Relaxed structures: CuSn2Sb3

In CuSn2Sb3, one Sn atom in 12 (site 2 of 2) was replaced by Ge, In or Bi. All runs used one cell of 36 atoms, in which the atoms and the lattice relaxed.

CuSn2Sb3 (Cc), relaxed in optB88-vdW (CP2K):
{"group": "Cc", "cell": {"a": 7.925, "b": 13.711, "c": 7.923, "beta": 109.72}, "sites": [["Cu", "4a", 0.0012, 0.0818, 0.0018], ["Sb", "4a", 0.0894, 0.0661, 0.3449], ["Sb", "4a", 0.1039, 0.237, 0.8765], ["Sb", "4a", 0.1499, 0.4166, 0.3763], ["Sn", "4a", 0.4764, 0.0812, 0.4857], ["Sn", "4a", 0.493, 0.2551, 0.9855]]}

Ge substituting for Sn (site 2 of 2) in CuSn2Sb3 (Cc), 1 in 12, relaxed in r2SCAN (our DFT code):
36
Lattice="1.2446 -6.6893 7.2854 1.2439 6.6865 7.283 -10.3512 -0.0008 7.2646" pbc="T T T"
Sb -0.206 0.896 2.492
Cu -1.293 -1.064 3.673
Sb -1.378 -0.903 6.191
Sb -4.997 1.102 6.379
Sb -1.485 3.16 6.368
Sn -2.61 -3.277 7.172
Sn -6.641 -1.101 7.153
Ge 1.112 -1.108 7.191
Cu -2.591 1.055 7.262
Sb -2.83 0.894 9.773
Sb 1.41 -1.109 9.893
Sb -2.8 -3.156 10.022
Sb -6.323 -1.108 10.005
Sb -6.671 3.522 10.046
Sb 1.057 3.537 10.032
Sb -2.438 5.583 10.046
Sn -4.077 -5.586 10.821
Sn -7.82 -3.389 10.842
Sn -0.065 -3.395 10.796
Sn -7.955 1.081 10.836
Sn -0.204 1.084 10.788
Sn -3.938 3.278 10.825
Cu -3.941 -1.074 10.923
Sb -4.139 -0.903 13.439
Sb -8.02 5.796 13.388
Sb 0.107 1.094 13.645
Sb -8.031 -3.431 13.703
Sb -7.7 1 13.699
Sb -4.114 3.144 13.673
Sn -9.113 3.389 14.449
Cu -9.105 -5.581 14.533
Sn -5.268 -3.286 14.477
Sn -1.514 -1.105 14.475
Cu -5.29 1.063 14.557
Sb -5.458 0.91 17.076
Cu -6.594 -1.076 18.16

Ge substituting for Sn (site 2 of 2) in CuSn2Sb3 (Cc), 1 in 12, relaxed in PBEsol (our DFT code):
36
Lattice="1.2318 -6.6513 7.2443 1.2322 6.6492 7.2423 -10.2966 -0.0014 7.2319" pbc="T T T"
Sb -0.219 0.875 2.47
Cu -1.284 -1.062 3.659
Sb -1.386 -0.886 6.153
Sb -1.485 3.136 6.336
Sb -4.953 1.093 6.351
Sn -2.6 -3.259 7.132
Sn -6.61 -1.091 7.116
Ge 1.098 -1.099 7.151
Cu -2.574 1.052 7.23
Sb -2.836 0.874 9.715
Sb 1.406 -1.102 9.842
Sb -2.798 -3.132 9.971
Sb -6.279 -1.102 9.957
Sb -6.647 3.508 9.996
Sb 1.037 3.523 9.976
Sb -2.414 5.553 9.995
Sn -0.073 -3.378 10.736
Sn -0.214 1.075 10.728
Sn -4.065 -5.558 10.763
Sn -7.781 -3.373 10.786
Sn -7.919 1.072 10.783
Sn -3.922 3.261 10.766
Cu -3.923 -1.073 10.873
Sb -7.995 5.781 13.312
Sb -4.138 -0.882 13.363
Sb -7.996 -3.416 13.635
Sb -7.652 0.994 13.635
Sb 0.114 1.088 13.573
Sb -4.106 3.12 13.602
Sn -5.243 -3.269 14.399
Sn -1.518 -1.094 14.395
Sn -9.066 3.373 14.372
Cu -9.055 -5.543 14.465
Cu -5.267 1.064 14.485
Sb -5.452 0.889 16.978
Cu -6.568 -1.075 18.069

Ge substituting for Sn (site 2 of 2) in CuSn2Sb3 (Cc), 1 in 12, relaxed in HSE06 (our DFT code):
36
Lattice="1.2493 -6.69 7.2879 1.2502 6.6893 7.2871 -10.3338 -0.0011 7.2572" pbc="T T T"
Sb -0.198 0.921 2.514
Cu -1.288 -1.072 3.679
Sb -1.363 -0.928 6.213
Sb -5.009 1.104 6.364
Sb -1.47 3.188 6.353
Sn -6.629 -1.1 7.148
Sn -2.593 -3.29 7.167
Ge 1.114 -1.105 7.192
Cu -2.58 1.066 7.267
Sb -2.811 0.921 9.793
Sb 1.4 -1.105 9.886
Sb -2.779 -3.182 10.008
Sb -6.326 -1.104 9.99
Sb -6.647 3.496 10.032
Sb 1.071 3.513 10.023
Sb -2.447 5.587 10.033
Sn -4.067 -5.588 10.818
Sn -7.804 -3.376 10.834
Sn -0.056 -3.384 10.794
Sn -7.941 1.078 10.83
Sn -0.197 1.084 10.79
Sn -3.924 3.29 10.822
Cu -3.921 -1.082 10.931
Sb -7.989 5.763 13.41
Sb -4.115 -0.924 13.464
Sb 0.106 1.09 13.636
Sb -8.001 -3.404 13.687
Sb -7.696 0.998 13.684
Sb -4.08 3.175 13.661
Sn -9.093 3.375 14.443
Cu -9.073 -5.577 14.535
Sn -5.25 -3.292 14.475
Sn -1.502 -1.1 14.475
Cu -5.263 1.079 14.568
Sb -5.431 0.94 17.103
Cu -6.565 -1.085 18.167

Ge substituting for Sn (site 2 of 2) in CuSn2Sb3 (Cc), 1 in 12, relaxed in optB88-vdW (CP2K):
36
Lattice="1.2721 -6.8336 7.4366 1.2731 6.8321 7.435 -10.5654 -0.0016 7.4121" pbc="T T T"
Sb -0.208 0.911 2.549
Cu -1.299 -1.089 3.768
Sb -1.418 -0.91 6.328
Sb -5.089 1.134 6.506
Sb -1.519 3.229 6.495
Sn -2.663 -3.346 7.31
Sn -6.773 -1.111 7.292
Ge 1.139 -1.122 7.332
Cu -2.635 1.083 7.45
Sb -2.901 0.898 10
Sb 1.441 -1.139 10.1
Sb -2.861 -3.237 10.219
Sb -6.455 -1.139 10.203
Sb -6.815 3.597 10.243
Sb 1.076 3.605 10.231
Sb -2.472 5.696 10.244
Sn -4.151 -5.722 11.039
Sn -0.072 -3.473 11.013
Sn -0.205 1.099 11.005
Sn -4.024 3.352 11.037
Sn -7.988 -3.468 11.053
Sn -8.111 1.099 11.055
Cu -4.028 -1.123 11.168
Sb -4.23 -0.911 13.728
Sb -8.188 5.928 13.674
Sb 0.118 1.122 13.921
Sb -4.195 3.23 13.943
Sb -8.196 -3.505 13.971
Sb -7.842 1.032 13.977
Sn -9.305 3.461 14.735
Cu -9.286 -5.694 14.842
Sn -5.381 -3.354 14.766
Sn -1.539 -1.121 14.765
Cu -5.379 1.112 14.876
Sb -5.568 0.921 17.437
Cu -6.729 -1.1 18.552

In substituting for Sn (site 2 of 2) in CuSn2Sb3 (Cc), 1 in 12, relaxed in r2SCAN (our DFT code):
36
Lattice="1.2582 -6.7078 7.2858 1.2604 6.7115 7.2888 -10.3823 -0.0001 7.2517" pbc="T T T"
Sb -0.191 0.903 2.511
Cu -1.325 -1.078 3.621
Sb -1.5 -0.886 6.14
Sb -5.02 1.117 6.378
Sb -1.474 3.16 6.404
Sn -2.631 -3.255 7.163
Sn -6.649 -1.104 7.168
In 1.089 -1.091 7.179
Cu 1.256 -5.626 7.277
Cu -2.636 1.079 7.269
Sb -2.807 0.894 9.786
Sb -2.785 -3.167 10.026
Sb -6.336 -1.119 10.019
Sb 1.427 -1.111 10.015
Sb 1.089 3.543 10.039
Sb -6.677 3.55 10.005
Sb -2.45 5.596 10.011
Sn -4.079 -5.606 10.809
Sn -7.824 -3.437 10.825
Sn -0.046 -3.403 10.836
Sn -7.947 1.113 10.819
Sn -0.177 1.091 10.835
Sn -3.945 3.287 10.813
Cu -3.941 -1.083 10.902
Sb -4.144 -0.901 13.415
Sb -8.012 5.817 13.415
Sb -8.011 -3.519 13.664
Sb -7.648 1.095 13.653
Sb 0.117 1.129 13.686
Sb -4.102 3.165 13.673
Sn -5.287 -3.298 14.432
Sn -1.513 -1.102 14.448
Sn -9.107 3.408 14.43
Cu -5.258 1.086 14.533
Sb -5.445 0.892 17.047
Cu -6.574 -1.078 18.186

In substituting for Sn (site 2 of 2) in CuSn2Sb3 (Cc), 1 in 12, relaxed in PBEsol (our DFT code):
36
Lattice="1.2456 -6.6699 7.2485 1.2474 6.6726 7.2507 -10.3216 -0.0002 7.2219" pbc="T T T"
Sb -0.205 0.884 2.489
Cu -1.313 -1.075 3.61
Sb -1.507 -0.867 6.102
Sb -4.978 1.109 6.352
Sb -1.474 3.136 6.374
Sn -2.618 -3.236 7.129
Sn -6.615 -1.096 7.137
In 1.071 -1.08 7.141
Cu -2.619 1.077 7.241
Sb -2.809 0.874 9.731
Sb -2.779 -3.142 9.98
Sb -6.287 -1.112 9.976
Sb 1.428 -1.104 9.96
Sb -6.647 3.537 9.959
Sb 1.07 3.529 9.987
Sb -2.425 5.566 9.964
Sn -4.063 -5.577 10.757
Sn -7.78 -3.419 10.774
Sn -0.05 -3.385 10.78
Sn -7.907 1.104 10.768
Sn -0.185 1.083 10.781
Sn -3.924 3.268 10.759
Cu -3.918 -1.081 10.856
Sb -4.141 -0.884 13.343
Sb -7.984 5.796 13.343
Sb -7.981 -3.501 13.603
Sb -7.595 1.082 13.594
Sb 0.123 1.122 13.622
Sb -4.092 3.14 13.606
Sn -5.263 -3.281 14.361
Sn -1.516 -1.093 14.375
Sn -9.056 3.388 14.362
Cu -9.072 -5.59 14.468
Cu -5.229 1.082 14.469
Sb -5.435 0.869 16.956
Cu -6.54 -1.078 18.105

In substituting for Sn (site 2 of 2) in CuSn2Sb3 (Cc), 1 in 12, relaxed in HSE06 (our DFT code):
36
Lattice="1.2601 -6.7088 7.2854 1.2612 6.7103 7.2866 -10.3818 -0.0001 7.2483" pbc="T T T"
Sb -0.183 0.927 2.535
Cu -1.321 -1.089 3.625
Sb -1.499 -0.908 6.159
Sb -5.038 1.113 6.364
Sb -1.464 3.185 6.392
Sn -2.633 -3.264 7.157
Sn -6.65 -1.102 7.163
In 1.087 -1.089 7.175
Cu 1.26 -5.615 7.283
Cu -2.634 1.089 7.272
Sb -2.796 0.915 9.806
Sb -2.773 -3.194 10.013
Sb -6.355 -1.116 10.005
Sb 1.413 -1.11 10.009
Sb -6.664 3.523 9.988
Sb 1.103 3.515 10.027
Sb -2.467 5.597 9.998
Sn -4.079 -5.61 10.804
Sn -7.82 -3.43 10.817
Sn -0.045 -3.393 10.831
Sn -7.948 1.111 10.813
Sn -0.176 1.087 10.832
Sn -3.943 3.295 10.805
Cu -3.937 -1.094 10.903
Sb -4.133 -0.926 13.434
Sb -8.004 5.795 13.435
Sb -7.995 -3.499 13.646
Sb -7.663 1.095 13.638
Sb 0.098 1.126 13.674
Sb -4.093 3.188 13.655
Sn -5.283 -3.31 14.423
Sn -1.512 -1.101 14.442
Sn -9.106 3.398 14.421
Cu -5.253 1.094 14.531
Sb -5.433 0.911 17.062
Cu -6.567 -1.09 18.189

In substituting for Sn (site 2 of 2) in CuSn2Sb3 (Cc), 1 in 12, relaxed in optB88-vdW (CP2K):
36
Lattice="1.2807 -6.8493 7.4385 1.2811 6.8516 7.4405 -10.6044 0.0008 7.4108" pbc="T T T"
Sb -0.202 0.905 2.569
Cu -1.342 -1.123 3.719
Sb -1.546 -0.887 6.279
Sb -5.122 1.152 6.512
Sb -1.51 3.245 6.528
Sn -2.694 -3.317 7.308
Sn -6.789 -1.111 7.318
In 1.104 -1.099 7.316
Cu -2.682 1.129 7.445
Sb -2.879 0.903 10.003
Sb -2.852 -3.248 10.23
Sb -6.467 -1.154 10.229
Sb 1.447 -1.148 10.207
Sb -6.83 3.61 10.211
Sb 1.105 3.601 10.239
Sb -2.501 5.705 10.22
Sn -4.168 -5.739 11.036
Sn -8.116 1.118 11.048
Sn -4.04 3.353 11.037
Sn -7.997 -3.516 11.051
Sn -0.058 -3.486 11.053
Sn -0.184 1.099 11.056
Cu -4.015 -1.125 11.151
Sb -4.249 -0.905 13.711
Sb -8.197 5.951 13.706
Sb -8.194 -3.575 13.948
Sb -7.813 1.123 13.943
Sb 0.115 1.162 13.968
Sb -4.201 3.246 13.954
Sn -5.412 -3.362 14.733
Sn -1.552 -1.11 14.75
Sn -9.31 3.485 14.731
Cu -9.316 -5.723 14.854
Cu -5.37 1.132 14.866
Sb -5.58 0.89 17.422
Cu -6.734 -1.128 18.584

Bi substituting for Sn (site 2 of 2) in CuSn2Sb3 (Cc), 1 in 12, relaxed in r2SCAN (our DFT code):
36
Lattice="1.2581 -6.7296 7.3345 1.2548 6.7319 7.3372 -10.4137 0.004 7.3095" pbc="T T T"
Sb -0.201 0.915 2.54
Cu -1.324 -1.091 3.632
Sb -1.673 -0.892 6.123
Sb -5.031 1.106 6.416
Sb -1.504 3.172 6.448
Sn -2.676 -3.291 7.229
Sn -6.674 -1.105 7.224
Bi 1.095 -1.107 7.23
Cu -2.655 1.089 7.344
Cu 1.218 -5.675 7.354
Sb -2.833 0.91 9.861
Sb -2.809 -3.166 10.096
Sb -6.348 -1.108 10.084
Sb 1.096 3.549 10.105
Sb -6.693 3.561 10.064
Sb -2.465 5.619 10.076
Sb 1.448 -1.106 10.23
Sn -4.081 -5.62 10.889
Sn -7.826 -3.442 10.868
Sn -0.074 -3.423 10.927
Sn -7.974 1.128 10.869
Sn -0.207 1.118 10.923
Sn -3.961 3.309 10.894
Cu -3.954 -1.076 10.977
Sb -4.16 -0.911 13.49
Sb -8.048 5.851 13.511
Sb -7.977 -3.662 13.714
Sb -7.613 1.218 13.709
Sb 0.085 1.13 13.774
Sb -4.155 3.175 13.756
Sn -5.27 -3.31 14.534
Sn -9.174 3.457 14.545
Sn -1.539 -1.107 14.553
Cu -5.25 1.068 14.647
Sb -5.449 0.899 17.161
Cu -6.542 -1.073 18.334

Bi substituting for Sn (site 2 of 2) in CuSn2Sb3 (Cc), 1 in 12, relaxed in PBEsol (our DFT code):
36
Lattice="1.2427 -6.6845 7.2909 1.24 6.6905 7.2968 -10.3602 0.0053 7.28" pbc="T T T"
Sb -0.212 0.895 2.52
Cu -1.306 -1.09 3.616
Sb -1.7 -0.863 6.074
Sb -4.992 1.097 6.391
Sb -1.507 3.151 6.413
Sn -2.674 -3.265 7.184
Sn -6.651 -1.093 7.188
Bi 1.06 -1.093 7.186
Cu 1.199 -5.628 7.318
Cu -2.64 1.097 7.319
Sb -2.836 0.89 9.806
Sb -2.804 -3.138 10.04
Sb -6.303 -1.098 10.036
Sb -6.665 3.543 10.017
Sb 1.078 3.532 10.046
Sb -2.44 5.586 10.031
Sb 1.454 -1.095 10.168
Sn -4.064 -5.584 10.833
Sn -7.788 -3.418 10.816
Sn -7.938 1.117 10.819
Sn -3.944 3.289 10.839
Sn -0.078 -3.397 10.861
Cu -3.935 -1.074 10.925
Sn -0.213 1.108 10.861
Sb -4.165 -0.889 13.411
Sb -8.035 5.838 13.435
Sb -7.571 1.202 13.649
Sb -7.961 -3.631 13.65
Sb 0.081 1.127 13.701
Sb -4.16 3.149 13.686
Sn -5.257 -3.287 14.455
Sn -1.551 -1.093 14.475
Sn -9.133 3.439 14.469
Cu -5.23 1.061 14.583
Sb -5.442 0.881 17.07
Cu -6.507 -1.07 18.247

Bi substituting for Sn (site 2 of 2) in CuSn2Sb3 (Cc), 1 in 12, relaxed in HSE06 (our DFT code):
36
Lattice="1.2513 -6.7281 7.3418 1.2486 6.7292 7.3433 -10.4097 0.003 7.3247" pbc="T T T"
Sb -0.199 0.94 2.569
Cu -1.313 -1.103 3.655
Sb -1.67 -0.922 6.163
Sb -5.041 1.094 6.412
Sb -1.495 3.201 6.441
Sn -2.687 -3.309 7.238
Sn -6.678 -1.101 7.233
Bi 1.093 -1.1 7.231
Cu 1.213 -5.657 7.376
Cu -2.642 1.101 7.368
Sb -2.834 0.935 9.897
Sb -2.808 -3.195 10.096
Sb -6.372 -1.105 10.085
Sb -6.685 3.533 10.059
Sb 1.097 3.518 10.099
Sb -2.486 5.618 10.08
Sb 1.413 -1.103 10.218
Sn -4.088 -5.625 10.903
Sn -7.827 -3.433 10.88
Sn -0.085 -3.413 10.935
Sn -7.977 1.126 10.881
Sn -0.221 1.116 10.933
Sn -3.967 3.319 10.904
Cu -3.954 -1.087 11
Sb -4.159 -0.941 13.527
Sb -8.048 5.833 13.549
Sb -7.97 -3.633 13.719
Sb -7.631 1.22 13.712
Sb 0.055 1.127 13.776
Sb -4.163 3.197 13.755
Sn -5.268 -3.327 14.548
Sn -1.549 -1.104 14.571
Sn -9.173 3.451 14.564
Cu -5.248 1.068 14.677
Sb -5.45 0.92 17.205
Cu -6.546 -1.086 18.364

Bi substituting for Sn (site 2 of 2) in CuSn2Sb3 (Cc), 1 in 12, relaxed in optB88-vdW (CP2K):
36
Lattice="1.2802 -6.8706 7.4896 1.2777 6.8733 7.4925 -10.6373 0.0036 7.4705" pbc="T T T"
Sb -0.213 0.919 2.609
Cu -1.348 -1.132 3.734
Sb -1.724 -0.898 6.265
Sb -5.134 1.138 6.55
Sb -1.544 3.257 6.567
Sn -2.745 -3.366 7.369
Sn -6.812 -1.12 7.373
Bi 1.108 -1.118 7.376
Sn 1.253 3.527 7.382
Cu 1.276 -5.778 7.537
Cu -2.7 1.138 7.519
Sb -2.908 0.912 10.078
Sb -2.878 -3.249 10.296
Sb -6.482 -1.135 10.294
Sb -6.85 3.63 10.274
Sb 1.101 3.61 10.31
Sb -2.522 5.725 10.288
Sb 1.48 -1.134 10.427
Sn -4.17 -5.751 11.118
Sn -8.011 -3.508 11.094
Sn -0.086 -3.497 11.143
Sn -8.146 1.141 11.102
Sn -4.062 3.37 11.116
Cu -4.035 -1.125 11.229
Sn -0.217 1.126 11.153
Sb -4.258 -0.917 13.787
Sb -8.228 5.98 13.812
Sb -8.158 -3.713 14.002
Sb -7.78 1.239 14.007
Sb -4.258 3.243 14.038
Sb 0.102 1.162 14.064
Sn -5.391 -3.374 14.839
Sn -1.571 -1.111 14.859
Cu -5.36 1.095 14.993
Sb -5.583 0.917 17.547
Cu -6.68 -1.097 18.746
